Relaxed structures: Co2PtNi2Al5

One point defect at a time was put into Co2PtNi2Al5: Al vacancy (next to 5 Al, 4 Co and 4 Pt); Pt-on-Co antisite (site 2 of 2); Al-on-Ni antisite (site 1 of 2). The perfect cell has 40 atoms. Its lattice was held, and the atoms relaxed.

Co2PtNi2Al5 (P4mm), relaxed in r2SCAN:
{"group": "P4mm", "cell": {"a": 2.847, "c": 14.897}, "sites": [["Al", "1b", 0.5, 0.5, 0.084], ["Al", "1b", 0.5, 0.5, 0.3183], ["Al", "1b", 0.5, 0.5, 0.5088], ["Al", "1b", 0.5, 0.5, 0.6984], ["Al", "1b", 0.5, 0.5, 0.891], ["Co", "1a", 0, 0, 0.4128], ["Co", "1a", 0, 0, 0.6041], ["Ni", "1a", 0, 0, 0.7937], ["Ni", "1a", 0, 0, 0.9867], ["Pt", "1a", 0, 0, 0.2024]]}

Co2PtNi2Al5 (P4mm), relaxed in PBEsol:
{"group": "P4mm", "cell": {"a": 2.838, "c": 14.962}, "sites": [["Al", "1b", 0.5, 0.5, 0.0841], ["Al", "1b", 0.5, 0.5, 0.3185], ["Al", "1b", 0.5, 0.5, 0.5088], ["Al", "1b", 0.5, 0.5, 0.698], ["Al", "1b", 0.5, 0.5, 0.8909], ["Co", "1a", 0, 0, 0.4128], ["Co", "1a", 0, 0, 0.6041], ["Ni", "1a", 0, 0, 0.794], ["Ni", "1a", 0, 0, 0.9871], ["Pt", "1a", 0, 0, 0.2018]]}

A neutral Al vacancy (next to 5 Al, 4 Co and 4 Pt) in Co2PtNi2Al5 (P4mm), 40-atom cell, relaxed in r2SCAN:
{"group": "I4mm", "cell": {"a": 5.694, "c": 29.793}, "sites": [["Al", "2a", 0, 0, 0.0912], ["Al", "2a", 0, 0, 0.2036], ["Al", "2a", 0, 0, 0.3038], ["Al", "2a", 0, 0, 0.4021], ["Al", "2a", 0, 0, 0.4988], ["Al", "2a", 0, 0, 0.7056], ["Al", "2a", 0, 0, 0.8035], ["Al", "2a", 0, 0, 0.902], ["Al", "2a", 0, 0, 0.9986], ["Al", "4b", 0, 0.5, 0.0912], ["Al", "4b", 0, 0.5, 0.2057], ["Al", "4b", 0, 0.5, 0.3037], ["Al", "4b", 0, 0.5, 0.402], ["Al", "4b", 0, 0.5, 0.4978], ["Co", "8c", 0.2486, 0.2486, 0.5453], ["Co", "8c", 0.2499, 0.2499, 0.9496], ["Ni", "8c", 0.2489, 0.2489, 0.2545], ["Ni", "8c", 0.2499, 0.2499, 0.8536], ["Pt", "8c", 0.2472, 0.2472, 0.6468]]}

A neutral Al vacancy (next to 5 Al, 4 Co and 4 Pt) in Co2PtNi2Al5 (P4mm), 40-atom cell, relaxed in PBEsol:
{"group": "I4mm", "cell": {"a": 5.676, "c": 29.924}, "sites": [["Al", "2a", 0, 0, 0.0909], ["Al", "2a", 0, 0, 0.2034], ["Al", "2a", 0, 0, 0.3038], ["Al", "2a", 0, 0, 0.4024], ["Al", "2a", 0, 0, 0.4986], ["Al", "2a", 0, 0, 0.7055], ["Al", "2a", 0, 0, 0.8035], ["Al", "2a", 0, 0, 0.9023], ["Al", "2a", 0, 0, 0.9988], ["Al", "4b", 0, 0.5, 0.0911], ["Al", "4b", 0, 0.5, 0.2055], ["Al", "4b", 0, 0.5, 0.3038], ["Al", "4b", 0, 0.5, 0.4022], ["Al", "4b", 0, 0.5, 0.4978], ["Co", "8c", 0.2477, 0.2477, 0.5454], ["Co", "8c", 0.2497, 0.2497, 0.9496], ["Ni", "8c", 0.2488, 0.2488, 0.2545], ["Ni", "8c", 0.2499, 0.2499, 0.8534], ["Pt", "8c", 0.2472, 0.2472, 0.6469]]}

A neutral Pt-on-Co antisite (site 2 of 2) in Co2PtNi2Al5 (P4mm), 40-atom cell, spin-polarized, relaxed in r2SCAN:
{"group": "I4mm", "cell": {"a": 5.694, "c": 29.793}, "sites": [["Al", "8c", 0.2398, 0.2398, 0.8422], ["Al", "8c", 0.2431, 0.2431, 0.7437], ["Al", "8c", 0.2469, 0.2469, 0.4587], ["Al", "8c", 0.2489, 0.2489, 0.1506], ["Al", "8c", 0.2493, 0.2493, 0.0545], ["Co", "2a", 0, 0, 0.1974], ["Co", "2a", 0, 0, 0.6954], ["Co", "2a", 0, 0, 0.7926], ["Co", "4b", 0, 0.5, 0.1968], ["Co", "4b", 0, 0.5, 0.2941], ["Ni", "2a", 0, 0, 0.0061], ["Ni", "2a", 0, 0, 0.1023], ["Ni", "2a", 0, 0, 0.508], ["Ni", "2a", 0, 0, 0.6025], ["Ni", "4b", 0, 0.5, 0.0073], ["Ni", "4b", 0, 0.5, 0.1026], ["Pt", "2a", 0, 0, 0.2942], ["Pt", "2a", 0, 0, 0.4009], ["Pt", "2a", 0, 0, 0.9066], ["Pt", "4b", 0, 0.5, 0.3967]]}

A neutral Pt-on-Co antisite (site 2 of 2) in Co2PtNi2Al5 (P4mm), 40-atom cell, spin-polarized, relaxed in PBEsol:
{"group": "I4mm", "cell": {"a": 5.676, "c": 29.924}, "sites": [["Al", "8c", 0.2395, 0.2395, 0.8427], ["Al", "8c", 0.2436, 0.2436, 0.7435], ["Al", "8c", 0.2466, 0.2466, 0.4591], ["Al", "8c", 0.2488, 0.2488, 0.1499], ["Al", "8c", 0.2493, 0.2493, 0.0546], ["Co", "2a", 0, 0, 0.1972], ["Co", "2a", 0, 0, 0.6953], ["Co", "2a", 0, 0, 0.7918], ["Co", "4b", 0, 0.5, 0.1967], ["Co", "4b", 0, 0.5, 0.2934], ["Ni", "2a", 0, 0, 0.006], ["Ni", "2a", 0, 0, 0.1021], ["Ni", "2a", 0, 0, 0.508], ["Ni", "2a", 0, 0, 0.6024], ["Ni", "4b", 0, 0.5, 0.0076], ["Ni", "4b", 0, 0.5, 0.1026], ["Pt", "2a", 0, 0, 0.2939], ["Pt", "2a", 0, 0, 0.4013], ["Pt", "2a", 0, 0, 0.9077], ["Pt", "4b", 0, 0.5, 0.3971]]}

A neutral Al-on-Ni antisite (site 1 of 2) in Co2PtNi2Al5 (P4mm), 40-atom cell, relaxed in r2SCAN:
{"group": "I4mm", "cell": {"a": 5.694, "c": 29.793}, "sites": [["Al", "2a", 0, 0, 0.005], ["Al", "8c", 0.235, 0.235, 0.4553], ["Al", "8c", 0.2421, 0.2421, 0.84], ["Al", "8c", 0.243, 0.243, 0.5569], ["Al", "8c", 0.2477, 0.2477, 0.1517], ["Al", "8c", 0.2495, 0.2495, 0.2457], ["Co", "2a", 0, 0, 0.1991], ["Co", "2a", 0, 0, 0.2942], ["Co", "2a", 0, 0, 0.6977], ["Co", "2a", 0, 0, 0.7912], ["Co", "4b", 0, 0.5, 0.1984], ["Co", "4b", 0, 0.5, 0.2931], ["Ni", "2a", 0, 0, 0.1012], ["Ni", "2a", 0, 0, 0.5082], ["Ni", "2a", 0, 0, 0.6054], ["Ni", "4b", 0, 0.5, 0.0069], ["Ni", "4b", 0, 0.5, 0.1041], ["Pt", "2a", 0, 0, 0.3924], ["Pt", "2a", 0, 0, 0.9105], ["Pt", "4b", 0, 0.5, 0.3956]]}

A neutral Al-on-Ni antisite (site 1 of 2) in Co2PtNi2Al5 (P4mm), 40-atom cell, relaxed in PBEsol:
{"group": "I4mm", "cell": {"a": 5.676, "c": 29.924}, "sites": [["Al", "2a", 0, 0, 0.005], ["Al", "8c", 0.2352, 0.2352, 0.455], ["Al", "8c", 0.2426, 0.2426, 0.8398], ["Al", "8c", 0.2427, 0.2427, 0.5571], ["Al", "8c", 0.2477, 0.2477, 0.1521], ["Al", "8c", 0.2494, 0.2494, 0.2458], ["Co", "2a", 0, 0, 0.1993], ["Co", "2a", 0, 0, 0.2943], ["Co", "2a", 0, 0, 0.698], ["Co", "2a", 0, 0, 0.7914], ["Co", "4b", 0, 0.5, 0.1985], ["Co", "4b", 0, 0.5, 0.2931], ["Ni", "2a", 0, 0, 0.1014], ["Ni", "2a", 0, 0, 0.5078], ["Ni", "2a", 0, 0, 0.6056], ["Ni", "4b", 0, 0.5, 0.0066], ["Ni", "4b", 0, 0.5, 0.1041], ["Pt", "2a", 0, 0, 0.3923], ["Pt", "2a", 0, 0, 0.9094], ["Pt", "4b", 0, 0.5, 0.3959]]}
